Computed properties of K4Ga4SSe7 (P3m1)

This crystal was built from In4Ga4SSe7 (P3m1; itself made from InSe by substitution) by replacing In by K.

Structure relaxed by r2SCAN+D3(BJ) in the program VASP.

Computing times, on virtual CPUs of a shared server
Method | k-points | One run
r2SCAN+D3(BJ) (VASP) | 8×8×1 | not given
r2SCAN+D3(BJ) (GPAW) | 8×8×1 | 35 min on 8 CPUs
r2SCAN (VASP) | 8×8×1 | not given
One run is the wall time to compute the 16-atom cell from scratch, at fixed geometry with those k-points, plus any analysis of its bands, orbitals and charges, which differs between methods.

An atom moved by 0.8 Å as the cell relaxed, so its bonds may not be those that it was built with. A machine-learned potential finds that this structure, once disturbed, distorts and gains at least 481 meV per atom. The density of states is a broadened average over interpolated bands, and can be 20% or more from the value at the Fermi level itself. The formation energy's elemental references include the S8 molecule.

The crystal is trigonal (P3m1). Its primitive cell in POSCAR format:
K4Ga4SSe7
1.0
3.8949 0 0
-1.9474 3.3731 0
0 0 35.8112
S Ga Se K
1 4 7 4
Direct
0.3333 0.6667 0.46
0.6667 0.3333 0.4327
0.3333 0.6667 0.0717
0.6667 0.3333 0.9289
0.3333 0.6667 0.5681
0.3333 0.6667 0.2763
0.6667 0.3333 0.0396
0.6667 0.3333 0.2275
0.3333 0.6667 0.7729
0.6667 0.3333 0.5363
0.6667 0.3333 0.7241
0.3333 0.6667 0.961
0.3333 0.6667 0.1648
0.6667 0.3333 0.339
0.3333 0.6667 0.6614
0.6667 0.3333 0.8356

Formation energy (eV/atom): r2SCAN+D3(BJ) gives −0.156
Volume per atom (Å³): r2SCAN+D3(BJ) gives 29.40
Density of states within 0.4 eV of E_F (states/eV per atom): r2SCAN+D3(BJ) gives 0.92

It has no band gap in r2SCAN+D3(BJ), and the states at the Fermi level are mainly Se p.